Relaxed structures: MgHg4S4Se

In MgHg4S4Se, a fraction x of the Mg atoms was replaced by Cd. Every composition used one cell of 20 atoms with 2 of these sites, and the atoms and the lattice relaxed.

MgHg4S4Se (Imm2), relaxed in r2SCAN (VASP):
{"group": "Imm2", "cell": {"a": 4.204, "b": 4.205, "c": 29.461}, "sites": [["Hg", "2a", 0, 0, 0.0965], ["Hg", "2a", 0, 0, 0.3081], ["Hg", "2a", 0, 0, 0.4959], ["Hg", "2a", 0, 0, 0.6973], ["Mg", "2a", 0, 0, 0.9022], ["S", "2b", 0, 0.5, 0.0463], ["S", "2b", 0, 0.5, 0.4455], ["S", "2b", 0, 0.5, 0.6469], ["S", "2b", 0, 0.5, 0.8588], ["Se", "2b", 0, 0.5, 0.2527]]}

MgHg4S4Se (started in Imm2), relaxed in optPBE-vdW (VASP):
{"group": "C2", "cell": {"a": 6.023, "b": 29.986, "c": 4.258, "beta": 134.97}, "sites": [["Hg", "2a", 0, 0.0962, 0], ["Hg", "2a", 0, 0.3088, 0], ["Hg", "2a", 0, 0.4953, 0], ["Hg", "2a", 0, 0.6973, 0], ["Mg", "2a", 0, 0.9023, 0], ["S", "2b", 0, 0.1468, 0.5], ["S", "2b", 0, 0.3598, 0.5], ["S", "2b", 0, 0.5459, 0.5], ["S", "2b", 0, 0.9446, 0.5], ["Se", "2b", 0, 0.7531, 0.5]]}

MgCdHg8S8Se2 (C2), relaxed in PBEsol (VASP):
{"group": "C2", "cell": {"a": 5.919, "b": 29.449, "c": 5.918, "beta": 90.03}, "sites": [["Cd", "2a", 0, 0.9022, 0], ["Hg", "2a", 0, 0.0975, 0], ["Hg", "2a", 0, 0.3063, 0], ["Hg", "2a", 0, 0.4979, 0], ["Hg", "2a", 0, 0.6959, 0], ["Hg", "2b", 0, 0.1971, 0.5], ["Hg", "2b", 0, 0.5967, 0.5], ["Hg", "2b", 0, 0.8062, 0.5], ["Hg", "2b", 0, 0.998, 0.5], ["Mg", "2b", 0, 0.4022, 0.5], ["S", "4c", 0.2448, 0.3559, 0.2554], ["S", "4c", 0.2448, 0.4484, 0.7447], ["S", "4c", 0.2493, 0.0476, 0.751], ["S", "4c", 0.2497, 0.1469, 0.2515], ["Se", "4c", 0.2488, 0.7513, 0.2485]]}

MgCdHg8S8Se2 (C2), relaxed in optPBE-vdW (VASP):
{"group": "C2", "cell": {"a": 6.047, "b": 30.176, "c": 6.045, "beta": 90.04}, "sites": [["Cd", "2a", 0, 0.9023, 0], ["Hg", "2a", 0, 0.0982, 0], ["Hg", "2a", 0, 0.3071, 0], ["Hg", "2a", 0, 0.4968, 0], ["Hg", "2a", 0, 0.694, 0], ["Hg", "2b", 0, 0.1995, 0.5], ["Hg", "2b", 0, 0.5954, 0.5], ["Hg", "2b", 0, 0.8066, 0.5], ["Hg", "2b", 0, 0.9976, 0.5], ["Mg", "2b", 0, 0.4023, 0.5], ["S", "4c", 0.2424, 0.3572, 0.2582], ["S", "4c", 0.2427, 0.4473, 0.7417], ["S", "4c", 0.2481, 0.1468, 0.2559], ["S", "4c", 0.2484, 0.0471, 0.7531], ["Se", "4c", 0.2453, 0.7518, 0.2443]]}

CdHg4S4Se (Imm2), relaxed in r2SCAN (VASP):
{"group": "Imm2", "cell": {"a": 4.229, "b": 4.231, "c": 29.842}, "sites": [["Cd", "2a", 0, 0, 0.9022], ["Hg", "2a", 0, 0, 0.0976], ["Hg", "2a", 0, 0, 0.3047], ["Hg", "2a", 0, 0, 0.4993], ["Hg", "2a", 0, 0, 0.6961], ["S", "2b", 0, 0.5, 0.0485], ["S", "2b", 0, 0.5, 0.4501], ["S", "2b", 0, 0.5, 0.6469], ["S", "2b", 0, 0.5, 0.8542], ["Se", "2b", 0, 0.5, 0.2505]]}

CdHg4S4Se (Imm2), relaxed in PBEsol (VASP):
{"group": "Imm2", "cell": {"a": 4.194, "b": 4.195, "c": 29.603}, "sites": [["Cd", "2a", 0, 0, 0.0978], ["Hg", "2a", 0, 0, 0.3039], ["Hg", "2a", 0, 0, 0.5007], ["Hg", "2a", 0, 0, 0.6952], ["Hg", "2a", 0, 0, 0.9024], ["S", "2b", 0, 0.5, 0.1459], ["S", "2b", 0, 0.5, 0.3531], ["S", "2b", 0, 0.5, 0.5499], ["S", "2b", 0, 0.5, 0.9515], ["Se", "2b", 0, 0.5, 0.7496]]}

CdHg4S4Se (Imm2), relaxed in optPBE-vdW (VASP):
{"group": "Imm2", "cell": {"a": 4.294, "b": 4.295, "c": 30.33}, "sites": [["Cd", "2b", 0, 0.5, 0.0977], ["Hg", "2b", 0, 0.5, 0.3038], ["Hg", "2b", 0, 0.5, 0.5009], ["Hg", "2b", 0, 0.5, 0.6949], ["Hg", "2b", 0, 0.5, 0.9026], ["S", "2a", 0, 0, 0.1453], ["S", "2a", 0, 0, 0.3532], ["S", "2a", 0, 0, 0.5503], ["S", "2a", 0, 0, 0.9517], ["Se", "2a", 0, 0, 0.7494]]}
